Relaxed structures: RuSi

The crystal structure of RuSi was changed from P213 to Pnma, Pmmn, CsCl type or zinc blende. The composition was held, and the atoms and the lattice relaxed within each structure's symmetry.

RuSi (Pnma), relaxed in PBE (VASP):
{"group": "Pnma", "cell": {"a": 5.772, "b": 2.971, "c": 6.369}, "sites": [["Ru", "4c", 0.0111, 0.25, 0.8032], ["Si", "4c", 0.1834, 0.25, 0.4476]]}

RuSi (P4/nmm), relaxed in PBE (VASP):
{"group": "P4/nmm", "origin": 2, "cell": {"a": 3.105, "c": 5.562}, "sites": [["Ru", "2c", 0.25, 0.25, 0.3131], ["Si", "2c", 0.25, 0.25, 0.8673]]}

RuSi (F-43m), unstable to distortion according to a learned potential, relaxed in WC (Quantum ESPRESSO):
{"group": "F-43m", "cell": {"a": 5.268}, "sites": [["Ru", "4a", 0, 0, 0], ["Si", "4d", 0.25, 0.25, 0.75]]}
